Relaxed structures: Co3Pd2Ni2

In Co3Pd2Ni2, every Co atom was replaced by Mn, Rh or Pt. Each began in the structure of Co3Pd2Ni2, and the atoms and the lattice relaxed within its symmetry.

Pt3Pd2Ni2 (R3m), held on the lattice of Co3Pd2Ni2, spin-polarized, relaxed in PBE:
{"group": "R3m", "cell": {"a": 2.616, "c": 43.861}, "sites": [["Ni", "3a", 0, 0, 0.1462], ["Ni", "3a", 0, 0, 0.5689], ["Pd", "3a", 0, 0, 0.28], ["Pd", "3a", 0, 0, 0.8576], ["Pt", "3a", 0, 0, 0.4343], ["Pt", "3a", 0, 0, 0.7158], ["Pt", "3a", 0, 0, 0.9973]]}
